Crystal record: Lu2GaAlO6 (R3)

This crystal was built from In2GaAlO6 (R3; itself made from Al2O3 by substitution) by replacing In by Lu.

PBEsol: plane-wave DFT (our DFT code), gave the structure
HSE03: hybrid DFT (VASP), at the PBEsol geometry
SevenNet-0+D3(BJ): machine-learned potential, relaxed for itself

Computing times, on virtual CPUs of a shared Intel Xeon (Granite Rapids) server
Method | k-points | One run
PBEsol (our DFT code) | 6×6×6 | 2.2 min on 1 CPU
r2SCAN (our DFT code) | 6×6×6 | 68 s on 1 CPU
HSE03 (VASP) | 3×3×3 | not given
SevenNet-0+D3(BJ) | n/a | under 1 s on 1 CPU
One run is the wall time to compute the 10-atom cell from scratch, at fixed geometry with those k-points, plus any analysis of its bands, orbitals and charges, which differs between methods.

The HSE03 k-mesh misses a band edge, which was reached by a step of 0.08 eV along the PBEsol bands.

data_Lu2GaAlO6
_symmetry_space_group_name_H-M 'R3'
_symmetry_Int_Tables_number 146
_cell_length_a 5.28
_cell_length_b 5.28
_cell_length_c 13.978
_cell_angle_alpha 90
_cell_angle_beta 90
_cell_angle_gamma 120
loop_
_atom_site_label
_atom_site_fract_x
_atom_site_fract_y
_atom_site_fract_z
O1 0.6594 0.057 0.0869
O2 0.3377 0.0124 0.2497
Al1 0 0 0.8496
Ga1 0 0 0.6427
Lu1 0 0 0.1405
Lu2 0 0 0.3574

Lu has 6 O at 2.10 to 2.32 Å; Al has 6 O at 1.95 to 1.97 Å; Ga has 6 O at 2.00 to 2.11 Å.

At 0 K, PBEsol finds no imaginary vibration at the zone centre.

Band gap (eV): PBEsol gives 3.39, HSE03 gives 5.16
Formation energy (eV/atom): PBEsol gives −2.926, SevenNet-0+D3(BJ) gives −3.064
Volume per atom (Å³): PBEsol gives 11.25, SevenNet-0+D3(BJ) gives 11.28
Bulk modulus (GPa): PBEsol gives 187, SevenNet-0+D3(BJ) gives 188
Harmonic-mean electron mass (m_e): PBEsol gives 0.360
Harmonic-mean hole mass (m_e): PBEsol gives 1.77

In PBEsol the gap is indirect; the valence edge is mainly O p. In VASP, PBEsol gives a band gap of 3.68 eV.